Relaxed structures: CoNi2Ga3

Films of CoNi2Ga3 were cut with (110) or (101) faces. Each has the bulk's composition, and bare surfaces. Indices refer to the conventional cell of the ordered crystal (P4/mmm). On the cubic axes of the simpler crystal in which Co and Ni aren't told apart, (110) is of the type {110} and (101) is of the type {310}. The in-plane lattice was held at the bulk's, and all atoms relaxed.

The (110) surface of CoNi2Ga3 (P4/mmm), 8.0 Å film, relaxed in r2SCAN:
24
Lattice="8.9099 0 0 0 3.9844 0 0 0 18.9657" pbc="T T F"
Ga 1.444 0 6.324
Ga 7.466 0 6.324
Ga 4.455 0 6.413
Co 0 1.992 6.565
Ni 2.932 1.992 6.623
Ni 5.978 1.992 6.623
Co 0 0 8.522
Ni 2.917 0 8.547
Ni 5.992 0 8.547
Ga 1.428 1.992 8.464
Ga 4.455 1.992 8.471
Ga 7.482 1.992 8.464
Co 0 1.992 10.443
Ni 2.917 1.992 10.419
Ni 5.992 1.992 10.419
Ga 1.428 0 10.502
Ga 4.455 0 10.495
Ga 7.482 0 10.502
Ni 2.932 0 12.343
Ni 5.978 0 12.343
Co 0 0 12.4
Ga 1.444 1.992 12.641
Ga 4.455 1.992 12.553
Ga 7.466 1.992 12.641

The (110) surface of CoNi2Ga3 (P4/mmm), 8.0 Å film, relaxed in PBEsol:
24
Lattice="8.8799 0 0 0 3.9813 0 0 0 18.9657" pbc="T T F"
Ga 1.434 0 6.319
Ga 7.446 0 6.319
Ga 4.44 0 6.407
Co 0 1.991 6.574
Ni 2.923 1.991 6.621
Ni 5.957 1.991 6.621
Co 0 0 8.526
Ni 2.912 0 8.544
Ni 5.968 0 8.544
Ga 1.426 1.991 8.468
Ga 4.44 1.991 8.472
Ga 7.454 1.991 8.468
Co 0 1.991 10.44
Ni 2.912 1.991 10.422
Ni 5.968 1.991 10.422
Ga 1.426 0 10.498
Ga 4.44 0 10.493
Ga 7.454 0 10.498
Ni 2.923 0 12.345
Ni 5.957 0 12.345
Co 0 0 12.392
Ga 1.434 1.991 12.647
Ga 4.44 1.991 12.559
Ga 7.446 1.991 12.647

The (101) surface of CoNi2Ga3 (P4/mmm), 10.7 Å film, relaxed in r2SCAN:
24
Lattice="9.3447 0 0 0 2.8174 0 0 0 22.846" pbc="T T F"
Ga 0.79 1.409 6.521
Ni 5.719 0 6.708
Ga 3.856 1.409 7.08
Co 8.557 0 7.568
Ni 2.099 0 8.044
Ga 6.752 1.409 8.286
Ni 4.8 0 9.186
Ga 0.242 1.409 9.251
Ga 2.929 1.409 9.951
Co 7.7 0 10.123
Ga 5.831 1.409 10.927
Ni 1.173 0 11.097
Ni 3.928 0 11.749
Ga 8.615 1.409 11.919
Co 6.746 0 12.723
Ga 2.173 1.409 12.895
Ga 4.859 1.409 13.595
Ni 0.302 0 13.66
Ga 7.695 1.409 14.56
Ni 3.002 0 14.802
Co 5.889 0 15.278
Ga 1.246 1.409 15.766
Ni 8.728 0 16.138
Ga 4.312 1.409 16.325

The (101) surface of CoNi2Ga3 (P4/mmm), 10.7 Å film, relaxed in PBEsol:
24
Lattice="9.3154 0 0 0 2.8152 0 0 0 22.846" pbc="T T F"
Ga 0.797 1.408 6.517
Ni 5.769 0 6.71
Ga 3.893 1.408 7.055
Co 8.54 0 7.573
Ni 2.133 0 8.016
Ga 6.743 1.408 8.318
Ni 4.769 0 9.167
Ga 0.259 1.408 9.251
Ga 2.912 1.408 9.942
Co 7.701 0 10.139
Ga 5.81 1.408 10.911
Ni 1.175 0 11.112
Ni 3.91 0 11.734
Ga 8.59 1.408 11.935
Co 6.7 0 12.707
Ga 2.173 1.408 12.904
Ga 4.827 1.408 13.595
Ni 0.316 0 13.679
Ga 7.658 1.408 14.529
Ni 2.952 0 14.83
Co 5.861 0 15.273
Ga 1.193 1.408 15.791
Ni 8.632 0 16.136
Ga 4.289 1.408 16.329
